Crystal record: Mn9Si2Ge (P-3m1)

This crystal was modelled from Mn3Ge (Pm-3m) by replacing 66.7% of the Ge by Si in an ordered pattern.

The geometry is from r2SCAN (500 eV cutoff) under symmetry constraints. Values from the hybrid HSE06 and PBEsol follow a separate relaxation.

Computing times, on virtual CPUs of a shared Intel Xeon server
Method | k-points | One run
r2SCAN | 7×7×5 | 3.7 min on 1 CPU
PBEsol | 7×7×5 | 2.2 min on 1 CPU
r2SCAN+rVV10 | 7×7×5 | 2 min on 1 CPU
HSE06 | 7×7×5 | 2.3 min on 16 CPUs
PBEsol+DMFT (w2dynamics) | 8×8×6 | not given
One run is the wall time to compute the 12-atom cell from scratch, at fixed geometry with those k-points, plus any analysis of its bands, orbitals and charges, which differs between methods. DMFT's k-points and times are for primitive cells, which can have fewer atoms, and one run covers its bands and all the iterations of its loop.

r2SCAN tends to overstate a metal's moments. The formation energy's elemental references include antiferromagnetic fcc Mn. HSE06 tends to make a metal's bands too wide and its moments too large, so a GGA is often nearer to measurement. Bulk Mn9Si2Ge was computed with parallel spins. At its relaxed geometry under PBEsol, the lower of two antiparallel starts ends about 25 meV per magnetic atom higher, and no other order was tried. That test may not hold for r2SCAN, which finds much larger moments.

Method | Formation energy (eV/atom) | Spin moment per atom (μB) | Volume per atom (Å³) | Bulk modulus (GPa)
r2SCAN | −0.125 | 2.22 | 12.90 | 68
HSE06 | n/a | 3.22 | n/a | n/a
PBEsol | −0.185 | 1.21 | 11.24 | 232

It has no band gap in r2SCAN, and the states at the Fermi level are mainly Mn d. It has none in HSE06 either. Dynamical mean-field theory (PBEsol+DMFT in w2dynamics; U = 6 eV and J = 0.76 eV on Mn d) describes the paramagnet at 600 K. Such results depend on U and J. The paramagnet is a bad metal, in which d electrons of Mn scatter too strongly to form quasiparticles, so it has no mass enhancement. It has unscreened d moments of up to 2.5 μB.

At 0 K, the machine-learned potential PET-OMat-S finds no imaginary vibration in a supercell of 48 atoms. Its r2SCAN energy of mixing from Mn3Ge and Mn3Si in the Pm-3m structure is +8 meV/atom.

The crystal is trigonal (P-3m1). Its primitive cell in extended XYZ format, in Å:
12
Lattice="3.7229 0 3.7229 0 3.7229 3.7229 -3.7221 -3.7221 3.7221" pbc="T T T"
Mn 0.002 -1.84 9.286
Mn 0 1.862 5.584
Mn -0.001 -1.882 5.604
Mn -1.84 0.002 9.286
Mn 1.862 0 5.584
Mn -1.882 -0.001 5.604
Mn -1.882 -1.882 3.724
Mn -1.84 -1.84 7.443
Mn 1.862 1.862 7.446
Si -0.002 -0.002 0.002
Si 0.002 0.002 7.444
Ge 0 0 3.723